Cubic Zn4N from first principles

This crystal was derived from Mn4N (Pm-3m) by replacing Mn by Zn.

Method
VASP relaxed the cell in PBEsol, with PBE PAW potentials (N, Zn), a 520 eV cutoff, Gaussian smearing of 0.1 eV. That geometry also served for the hybrid HSE06 (VASP). A copy was also relaxed with the machine-learned potential SevenNet-0 and MS-PBEl (VASP).

Computing times, on virtual CPUs of a shared Intel Xeon server
Method | k-points | One run
PBEsol (VASP) | 11×11×11 | 38 s on 1 CPU
r2SCAN+SOC (VASP) | 11×11×11 | 4.1 min on 6 CPUs
r2SCAN (VASP) | 11×11×11 | 3.8 min on 1 CPU
MS-PBEl (VASP) | 11×11×11 | 2.2 min on 4 CPUs
HSE06 (VASP) | 10×10×10 | 22 min on 16 CPUs
SevenNet-0 | n/a | under 1 s on 1 CPU
One run is the wall time to compute the 5-atom cell from scratch, at fixed geometry with those k-points, plus any analysis of its bands, orbitals and charges, which differs between methods. HSE06 (VASP) takes its exact exchange from every second k-point along each axis.

A machine-learned potential finds that this structure, once disturbed, distorts and gains at least 151 meV per atom. PBEsol: This metal's shear constants change too much with the k-mesh or smearing to give. HSE06 tends to make a metal's bands too wide and its moments too large, so a GGA is often nearer to measurement. MS-PBEl is a meta-GGA “made simple”, meant for molecules on metals. The density of states is a broadened average over interpolated bands, and can be 20% or more from the value at the Fermi level itself.

Structure
The crystal is cubic (Pm-3m). Its primitive cell in extended XYZ format, in Å:
5
Lattice="4.1032 0 0 0 4.1032 0 0 0 4.1032" pbc="T T T"
N 2.052 2.052 2.052
Zn 0 0 0
Zn 0 2.052 2.052
Zn 2.052 0 2.052
Zn 2.052 2.052 0

Properties
Formation energy (eV/atom): PBEsol gives 0.364, SevenNet-0 gives 0.319, MS-PBEl gives 0.481
Volume per atom (Å³): PBEsol gives 13.82, SevenNet-0 gives 13.37, MS-PBEl gives 14.30
Bulk modulus (GPa): PBEsol gives 99, SevenNet-0 gives 63
Density of states at E_F (states/eV per atom): PBEsol gives 0.33, HSE06 gives 0.24, MS-PBEl gives 0.32
Highest phonon at Γ (cm⁻¹): PBEsol gives 428, SevenNet-0 gives 333

It has no band gap in PBEsol, and the states at the Fermi level are mainly Zn p and N p. It has none in HSE06 either.

Stability
At 0 K, PBEsol finds it unstable, with imaginary vibration at the zone centre (down to 86i cm⁻¹). In PBEsol it is unstable against its elements.